Relaxed structures: BaVSe3

Biaxial strain was applied to BaVSe3 in the (0001) plane. Positive strain is tensile. The atoms and the rest of the lattice relaxed, so that the only stress is the imposed one.

BaVSe3 (P63/mmc), spin-polarized, unstable to distortion according to a learned potential, relaxed in PBE (Quantum ESPRESSO):
{"group": "P6_3/mmc", "cell": {"a": 7.012, "c": 5.98}, "sites": [["Ba", "2d", "1/3", "2/3", 0.75], ["Se", "6h", 0.1667, 0.3334, 0.25], ["V", "2a", 0, 0, 0]]}

BaVSe3 (P63/mmc), -1% biaxial strain in the (0001) plane, spin-polarized, relaxed in PBE (Quantum ESPRESSO):
{"group": "P6_3/mmc", "cell": {"a": 6.942, "c": 6.025}, "sites": [["Ba", "2d", "1/3", "2/3", 0.75], ["Se", "6h", 0.1677, 0.3353, 0.25], ["V", "2a", 0, 0, 0]]}

BaVSe3 (P63/mmc), +1% biaxial strain in the (0001) plane, spin-polarized, relaxed in PBE (Quantum ESPRESSO):
{"group": "P6_3/mmc", "cell": {"a": 7.082, "c": 5.947}, "sites": [["Ba", "2d", "1/3", "2/3", 0.75], ["Se", "6h", 0.1658, 0.3315, 0.25], ["V", "2a", 0, 0, 0]]}

BaVSe3 (P63/mmc), +2% biaxial strain in the (0001) plane, spin-polarized, relaxed in PBE (Quantum ESPRESSO):
{"group": "P6_3/mmc", "cell": {"a": 7.152, "c": 5.918}, "sites": [["Ba", "2d", "1/3", "2/3", 0.75], ["Se", "6h", 0.1648, 0.3295, 0.25], ["V", "2a", 0, 0, 0]]}

BaVSe3 (P63/mmc), +2% biaxial strain in the (0001) plane, other dimensions held, spin-polarized, relaxed in PBE (Quantum ESPRESSO):
{"group": "P6_3/mmc", "cell": {"a": 7.152, "c": 5.98}, "sites": [["Ba", "2d", "1/3", "2/3", 0.75], ["Se", "6h", 0.1643, 0.3286, 0.25], ["V", "2a", 0, 0, 0]]}
